Relaxed structures: Ta4V5WC5

The amount of B in Ta4V5WC5 was varied, by putting it in place of one C atom (site 1 of 5) in cells of 60 and 15 atoms. In each cell the atoms and the lattice relaxed.

Ta4V5WC5 (P3m1), relaxed in PBEsol (our DFT code):
{"group": "P3m1", "cell": {"a": 2.994, "c": 23.277}, "sites": [["C", "1a", 0, 0, 0.1912], ["C", "1a", 0, 0, 0.3925], ["C", "1a", 0, 0, 0.6082], ["C", "1a", 0, 0, 0.8098], ["C", "1a", 0, 0, 0.9961], ["Ta", "1b", "1/3", "2/3", 0.4474], ["Ta", "1b", "1/3", "2/3", 0.663], ["Ta", "1c", "2/3", "1/3", 0.3377], ["Ta", "1c", "2/3", "1/3", 0.5533], ["V", "1b", "1/3", "2/3", 0.2376], ["V", "1b", "1/3", "2/3", 0.8561], ["V", "1c", "2/3", "1/3", 0.1447], ["V", "1c", "2/3", "1/3", 0.7632], ["V", "1c", "2/3", "1/3", 0.9509], ["W", "1b", "1/3", "2/3", 0.0484]]}

Ta4V5WC5 (P3m1), relaxed in vdW-DF3-opt2 (Quantum ESPRESSO):
{"group": "P3m1", "cell": {"a": 3.006, "c": 23.35}, "sites": [["C", "1a", 0, 0, 0.1912], ["C", "1a", 0, 0, 0.3925], ["C", "1a", 0, 0, 0.6082], ["C", "1a", 0, 0, 0.8098], ["C", "1a", 0, 0, 0.9959], ["Ta", "1b", "1/3", "2/3", 0.4477], ["Ta", "1b", "1/3", "2/3", 0.6633], ["Ta", "1c", "2/3", "1/3", 0.3374], ["Ta", "1c", "2/3", "1/3", 0.5531], ["V", "1b", "1/3", "2/3", 0.2379], ["V", "1b", "1/3", "2/3", 0.8564], ["V", "1c", "2/3", "1/3", 0.1444], ["V", "1c", "2/3", "1/3", 0.7629], ["V", "1c", "2/3", "1/3", 0.9505], ["W", "1b", "1/3", "2/3", 0.0487]]}

Ta4V5WC5 (P3m1), relaxed in LDA (GPAW):
{"group": "P3m1", "cell": {"a": 2.974, "c": 23.092}, "sites": [["C", "1a", 0, 0, 0.1911], ["C", "1a", 0, 0, 0.3924], ["C", "1a", 0, 0, 0.6083], ["C", "1a", 0, 0, 0.81], ["C", "1a", 0, 0, 0.9961], ["Ta", "1b", "1/3", "2/3", 0.4474], ["Ta", "1b", "1/3", "2/3", 0.6633], ["Ta", "1c", "2/3", "1/3", 0.3375], ["Ta", "1c", "2/3", "1/3", 0.5533], ["V", "1b", "1/3", "2/3", 0.2375], ["V", "1b", "1/3", "2/3", 0.8563], ["V", "1c", "2/3", "1/3", 0.1445], ["V", "1c", "2/3", "1/3", 0.7633], ["V", "1c", "2/3", "1/3", 0.9507], ["W", "1b", "1/3", "2/3", 0.0483]]}

Ta4V5WC5 (P3m1), relaxed in r2SCAN+D3(BJ)-ATM (our DFT code):
{"group": "P3m1", "cell": {"a": 3.002, "c": 23.333}, "sites": [["C", "1a", 0, 0, 0.1912], ["C", "1a", 0, 0, 0.3926], ["C", "1a", 0, 0, 0.6081], ["C", "1a", 0, 0, 0.8098], ["C", "1a", 0, 0, 0.9962], ["Ta", "1b", "1/3", "2/3", 0.4476], ["Ta", "1b", "1/3", "2/3", 0.6631], ["Ta", "1c", "2/3", "1/3", 0.3376], ["Ta", "1c", "2/3", "1/3", 0.5531], ["V", "1b", "1/3", "2/3", 0.238], ["V", "1b", "1/3", "2/3", 0.8565], ["V", "1c", "2/3", "1/3", 0.1442], ["V", "1c", "2/3", "1/3", 0.7628], ["V", "1c", "2/3", "1/3", 0.9506], ["W", "1b", "1/3", "2/3", 0.0487]]}

Ta4V5WC5 (P3m1), relaxed in HSE06 (our DFT code):
{"group": "P3m1", "cell": {"a": 2.996, "c": 23.261}, "sites": [["C", "1a", 0, 0, 0.1907], ["C", "1a", 0, 0, 0.3921], ["C", "1a", 0, 0, 0.6086], ["C", "1a", 0, 0, 0.8104], ["C", "1a", 0, 0, 0.9957], ["Ta", "1b", "1/3", "2/3", 0.4471], ["Ta", "1b", "1/3", "2/3", 0.6636], ["Ta", "1c", "2/3", "1/3", 0.3371], ["Ta", "1c", "2/3", "1/3", 0.5536], ["V", "1b", "1/3", "2/3", 0.2371], ["V", "1b", "1/3", "2/3", 0.8569], ["V", "1c", "2/3", "1/3", 0.144], ["V", "1c", "2/3", "1/3", 0.7637], ["V", "1c", "2/3", "1/3", 0.9508], ["W", "1b", "1/3", "2/3", 0.0485]]}

Ta4V5WC5 (P3m1), relaxed in HSEsol (our DFT code):
{"group": "P3m1", "cell": {"a": 2.978, "c": 23.13}, "sites": [["C", "1a", 0, 0, 0.1906], ["C", "1a", 0, 0, 0.392], ["C", "1a", 0, 0, 0.6087], ["C", "1a", 0, 0, 0.8105], ["C", "1a", 0, 0, 0.9956], ["Ta", "1b", "1/3", "2/3", 0.4471], ["Ta", "1b", "1/3", "2/3", 0.6638], ["Ta", "1c", "2/3", "1/3", 0.337], ["Ta", "1c", "2/3", "1/3", 0.5536], ["V", "1b", "1/3", "2/3", 0.237], ["V", "1b", "1/3", "2/3", 0.857], ["V", "1c", "2/3", "1/3", 0.144], ["V", "1c", "2/3", "1/3", 0.7638], ["V", "1c", "2/3", "1/3", 0.9507], ["W", "1b", "1/3", "2/3", 0.0485]]}

B substituting for C (site 1 of 5) in Ta4V5WC5 (P3m1), 5% B, relaxed in r2SCAN (our DFT code):
{"group": "P3m1", "cell": {"a": 6.021, "c": 23.421}, "sites": [["B", "1a", 0, 0, 0.9955], ["C", "1a", 0, 0, 0.1916], ["C", "1a", 0, 0, 0.3928], ["C", "1a", 0, 0, 0.6079], ["C", "1a", 0, 0, 0.8095], ["C", "3d", 0, 0.5, 0.6079], ["C", "3d", 0.0002, 0.5001, 0.8093], ["C", "3d", 0.0002, 0.5001, 0.9966], ["C", "3d", 0.5, 0, 0.3928], ["C", "3d", 0.5, 0, 0.1917], ["Ta", "1b", "1/3", "2/3", 0.338], ["Ta", "1b", "1/3", "2/3", 0.553], ["Ta", "1c", "2/3", "1/3", 0.4476], ["Ta", "1c", "2/3", "1/3", 0.6626], ["Ta", "3d", 0.1667, 0.3333, 0.4476], ["Ta", "3d", 0.1667, 0.3334, 0.6627], ["Ta", "3d", 0.3333, 0.1667, 0.338], ["Ta", "3d", 0.3333, "1/6", 0.553], ["V", "1b", "1/3", "2/3", 0.1447], ["V", "1b", "1/3", "2/3", 0.7624], ["V", "1b", "1/3", "2/3", 0.9509], ["V", "1c", "2/3", "1/3", 0.2384], ["V", "1c", "2/3", "1/3", 0.8559], ["V", "3d", 0.1667, 0.3334, 0.2384], ["V", "3d", 0.1667, 0.3335, 0.856], ["V", "3d", 0.3332, 0.1666, 0.7623], ["V", "3d", 0.3334, 0.1667, 0.1448], ["V", "3d", 0.3407, 0.1704, 0.9497], ["W", "1c", "2/3", "1/3", 0.049], ["W", "3d", 0.1673, 0.3346, 0.0494]]}

B substituting for C (site 1 of 5) in Ta4V5WC5 (P3m1), 5% B, relaxed in PBEsol (our DFT code):
{"group": "P3m1", "cell": {"a": 5.99, "c": 23.307}, "sites": [["B", "1a", 0, 0, 0.9952], ["C", "1a", 0, 0, 0.1916], ["C", "1a", 0, 0, 0.3927], ["C", "1a", 0, 0, 0.608], ["C", "1a", 0, 0, 0.8095], ["C", "3d", 0, 0.5, 0.1916], ["C", "3d", 0, 0.5, 0.608], ["C", "3d", 0.0001, 0.5001, 0.8093], ["C", "3d", 0.0003, 0.5001, 0.9964], ["C", "3d", 0.5, 0, 0.3927], ["Ta", "1b", "1/3", "2/3", 0.3379], ["Ta", "1b", "1/3", "2/3", 0.5532], ["Ta", "1c", "2/3", "1/3", 0.4475], ["Ta", "1c", "2/3", "1/3", 0.6628], ["Ta", "3d", 0.1667, 0.3333, 0.4475], ["Ta", "3d", 0.1667, 0.3334, 0.6629], ["Ta", "3d", 0.3333, 0.1667, 0.3379], ["Ta", "3d", 0.3333, 0.1667, 0.5532], ["V", "1b", "1/3", "2/3", 0.1451], ["V", "1b", "1/3", "2/3", 0.7628], ["V", "1b", "1/3", "2/3", 0.951], ["V", "1c", "2/3", "1/3", 0.2381], ["V", "1c", "2/3", "1/3", 0.8556], ["V", "3d", 0.1667, 0.3333, 0.2381], ["V", "3d", 0.1667, 0.3334, 0.8557], ["V", "3d", 0.3332, 0.1666, 0.7627], ["V", "3d", 0.3334, 0.1667, 0.1452], ["V", "3d", 0.3414, 0.1707, 0.9497], ["W", "1c", "2/3", "1/3", 0.0487], ["W", "3d", 0.1675, 0.3349, 0.0492]]}

B substituting for C (site 1 of 5) in Ta4V5WC5 (P3m1), 5% B, relaxed in r2SCAN+D3(BJ)-ATM (our DFT code):
{"group": "P3m1", "cell": {"a": 6.006, "c": 23.363}, "sites": [["B", "1a", 0, 0, 0.9954], ["C", "1a", 0, 0, 0.1916], ["C", "1a", 0, 0, 0.3927], ["C", "1a", 0, 0, 0.6079], ["C", "1a", 0, 0, 0.8095], ["C", "3d", 0, 0.5, 0.6079], ["C", "3d", 0.0002, 0.5001, 0.8094], ["C", "3d", 0.0002, 0.5001, 0.9965], ["C", "3d", 0.5, 0, 0.3927], ["C", "3d", 0.5, 0, 0.1916], ["Ta", "1b", "1/3", "2/3", 0.3378], ["Ta", "1b", "1/3", "2/3", 0.553], ["Ta", "1c", "2/3", "1/3", 0.4477], ["Ta", "1c", "2/3", "1/3", 0.6628], ["Ta", "3d", "1/6", 0.3333, 0.4477], ["Ta", "3d", 0.1667, 0.3334, 0.6629], ["Ta", "3d", "1/3", "1/6", 0.553], ["Ta", "3d", 0.3333, "1/6", 0.3378], ["V", "1b", "1/3", "2/3", 0.1445], ["V", "1b", "1/3", "2/3", 0.7624], ["V", "1b", "1/3", "2/3", 0.9508], ["V", "1c", "2/3", "1/3", 0.2385], ["V", "1c", "2/3", "1/3", 0.856], ["V", "3d", 0.1667, 0.3334, 0.2384], ["V", "3d", 0.1667, 0.3334, 0.8561], ["V", "3d", 0.3332, 0.1666, 0.7623], ["V", "3d", 0.3334, 0.1667, 0.1447], ["V", "3d", 0.3407, 0.1703, 0.9496], ["W", "1c", "2/3", "1/3", 0.0491], ["W", "3d", 0.1673, 0.3346, 0.0495]]}

B substituting for C (site 1 of 5) in Ta4V5WC5 (P3m1), 5% B, relaxed in HSE06 (our DFT code):
{"group": "P3m1", "cell": {"a": 5.993, "c": 23.29}, "sites": [["B", "1a", 0, 0, 0.9949], ["C", "1a", 0, 0, 0.1911], ["C", "1a", 0, 0, 0.3922], ["C", "1a", 0, 0, 0.6085], ["C", "1a", 0, 0, 0.8101], ["C", "3d", 0, 0.5, 0.6085], ["C", "3d", 0.0003, 0.5001, 0.8099], ["C", "3d", 0.5, 0, 0.3922], ["C", "3d", 0.5, 0, 0.996], ["C", "3d", 0.5001, 0.0001, 0.1911], ["Ta", "1b", "1/3", "2/3", 0.3373], ["Ta", "1b", "1/3", "2/3", 0.5535], ["Ta", "1c", "2/3", "1/3", 0.4472], ["Ta", "1c", "2/3", "1/3", 0.6634], ["Ta", "3d", 0.1667, 0.3333, 0.4472], ["Ta", "3d", 0.1667, 0.3334, 0.6635], ["Ta", "3d", 0.3333, 0.1667, 0.5535], ["Ta", "3d", 0.3333, 0.1667, 0.3373], ["V", "1b", "1/3", "2/3", 0.144], ["V", "1b", "1/3", "2/3", 0.7632], ["V", "1b", "1/3", "2/3", 0.9509], ["V", "1c", "2/3", "1/3", 0.2377], ["V", "1c", "2/3", "1/3", 0.8566], ["V", "3d", 0.1666, 0.3333, 0.8566], ["V", "3d", 0.1667, 0.3334, 0.2376], ["V", "3d", 0.3332, 0.1666, 0.7633], ["V", "3d", 0.3334, 0.1667, 0.1443], ["V", "3d", 0.341, 0.1705, 0.9495], ["W", "1c", "2/3", "1/3", 0.0489], ["W", "3d", 0.1675, 0.335, 0.0495]]}

B substituting for C (site 1 of 5) in Ta4V5WC5 (P3m1), 5% B, relaxed in HSEsol (our DFT code):
{"group": "P3m1", "cell": {"a": 5.959, "c": 23.152}, "sites": [["B", "1a", 0, 0, 0.9947], ["C", "1a", 0, 0, 0.191], ["C", "1a", 0, 0, 0.3922], ["C", "1a", 0, 0, 0.6086], ["C", "1a", 0, 0, 0.8103], ["C", "3d", 0, 0.5, 0.6086], ["C", "3d", 0, 0.5, 0.9959], ["C", "3d", 0.0003, 0.5001, 0.8101], ["C", "3d", 0.5, 0, 0.3921], ["C", "3d", 0.5001, 0.0001, 0.191], ["Ta", "1b", "1/3", "2/3", 0.3371], ["Ta", "1b", "1/3", "2/3", 0.5535], ["Ta", "1c", "2/3", "1/3", 0.4472], ["Ta", "1c", "2/3", "1/3", 0.6636], ["Ta", "3d", 0.1667, 0.3333, 0.4472], ["Ta", "3d", 0.1667, 0.3334, 0.6637], ["Ta", "3d", 0.3333, 0.1667, 0.5535], ["Ta", "3d", 0.3333, 0.1667, 0.3371], ["V", "1b", "1/3", "2/3", 0.1441], ["V", "1b", "1/3", "2/3", 0.7634], ["V", "1b", "1/3", "2/3", 0.9508], ["V", "1c", "2/3", "1/3", 0.2376], ["V", "1c", "2/3", "1/3", 0.8567], ["V", "3d", 0.1667, 0.3333, 0.8567], ["V", "3d", 0.1667, 0.3334, 0.2375], ["V", "3d", 0.3332, 0.1666, 0.7634], ["V", "3d", 0.3334, 0.1667, 0.1444], ["V", "3d", 0.3411, 0.1706, 0.9494], ["W", "1c", "2/3", "1/3", 0.0489], ["W", "3d", 0.1675, 0.3351, 0.0495]]}

B substituting for C (site 1 of 5) in Ta4V5WC5 (P3m1), 20% B, relaxed in r2SCAN (our DFT code):
15
Lattice="3.0137 0 0 -1.5068 2.6099 0 0 0 23.5244" pbc="T T T"
W 0 1.74 1.221
V 1.507 0.87 3.449
C 0 0 4.546
V 0 1.74 5.641
Ta 1.507 0.87 7.968
C 0 0 9.252
Ta 0 1.74 10.537
Ta 1.507 0.87 13
C 0 0 14.285
Ta 0 1.74 15.569
V 1.507 0.87 17.899
C 0 0 19
V 0 1.74 20.099
V 1.507 0.87 22.282
B 0 0 23.447

B substituting for C (site 1 of 5) in Ta4V5WC5 (P3m1), 20% B, relaxed in PBEsol (our DFT code):
15
Lattice="2.9985 0 0 -1.4993 2.5968 0 0 0 23.3978" pbc="T T T"
W 0 1.731 1.21
V 1.499 0.866 3.435
C 0 0 4.519
V 0 1.731 5.601
Ta 1.499 0.866 7.923
C 0 0 9.2
Ta 0 1.731 10.478
Ta 1.499 0.866 12.937
C 0 0 14.215
Ta 0 1.731 15.493
V 1.499 0.866 17.817
C 0 0 18.902
V 0 1.731 19.989
V 1.499 0.866 22.152
B 0 0 23.313

B substituting for C (site 1 of 5) in Ta4V5WC5 (P3m1), 20% B, relaxed in vdW-DF3-opt2 (Quantum ESPRESSO):
15
Lattice="3.0105 0 0 -1.5052 2.6071 0 0 0 23.4643" pbc="T T T"
W 0 1.738 1.218
V 1.505 0.869 3.438
C 0 0 4.53
V 0 1.738 5.623
Ta 1.505 0.869 7.938
C 0 0 9.226
Ta 0 1.738 10.514
Ta 1.505 0.869 12.969
C 0 0 14.256
Ta 0 1.738 15.544
V 1.505 0.869 17.863
C 0 0 18.957
V 0 1.738 20.055
V 1.505 0.869 22.208
B 0 0 23.377

B substituting for C (site 1 of 5) in Ta4V5WC5 (P3m1), 20% B, relaxed in LDA (GPAW):
15
Lattice="2.9781 0 0 -1.4891 2.5791 0 0 0 23.2051" pbc="T T T"
W 0 1.719 1.193
V 1.489 0.86 3.401
C 0 0 4.476
V 0 1.719 5.551
Ta 1.489 0.86 7.853
C 0 0 9.122
Ta 0 1.719 10.392
Ta 1.489 0.86 12.834
C 0 0 14.104
Ta 0 1.719 15.373
V 1.489 0.86 17.678
C 0 0 18.753
V 0 1.719 19.832
V 1.489 0.86 21.964
B 0 0 23.115

B substituting for C (site 1 of 5) in Ta4V5WC5 (P3m1), 20% B, relaxed in r2SCAN+D3(BJ)-ATM (our DFT code):
15
Lattice="3.0063 0 0 -1.5032 2.6035 0 0 0 23.4618" pbc="T T T"
W 0 1.736 1.218
V 1.503 0.868 3.436
C 0 0 4.532
V 0 1.736 5.626
Ta 1.503 0.868 7.942
C 0 0 9.226
Ta 0 1.736 10.51
Ta 1.503 0.868 12.966
C 0 0 14.25
Ta 0 1.736 15.533
V 1.503 0.868 17.853
C 0 0 18.953
V 0 1.736 20.051
V 1.503 0.868 22.218
B 0 0 23.381

B substituting for C (site 1 of 5) in Ta4V5WC5 (P3m1), 20% B, relaxed in HSE06 (our DFT code):
15
Lattice="3 0 0 -1.5 2.5981 0 0 0 23.4075" pbc="T T T"
W 0 1.732 1.223
V 1.5 0.866 3.428
C 0 0 4.516
V 0 1.732 5.599
Ta 1.5 0.866 7.914
C 0 0 9.194
Ta 0 1.732 10.476
Ta 1.5 0.866 12.944
C 0 0 14.225
Ta 0 1.732 15.504
V 1.5 0.866 17.824
C 0 0 18.918
V 0 1.732 20.013
V 1.5 0.866 22.165
B 0 0 23.316

B substituting for C (site 1 of 5) in Ta4V5WC5 (P3m1), 20% B, relaxed in HSEsol (our DFT code):
15
Lattice="2.9824 0 0 -1.4912 2.5829 0 0 0 23.2739" pbc="T T T"
W 0 1.722 1.216
V 1.491 0.861 3.409
C 0 0 4.489
V 0 1.722 5.565
Ta 1.491 0.861 7.864
C 0 0 9.14
Ta 0 1.722 10.416
Ta 1.491 0.861 12.872
C 0 0 14.147
Ta 0 1.722 15.422
V 1.491 0.861 17.726
C 0 0 18.812
V 0 1.722 19.901
V 1.491 0.861 22.035
B 0 0 23.179
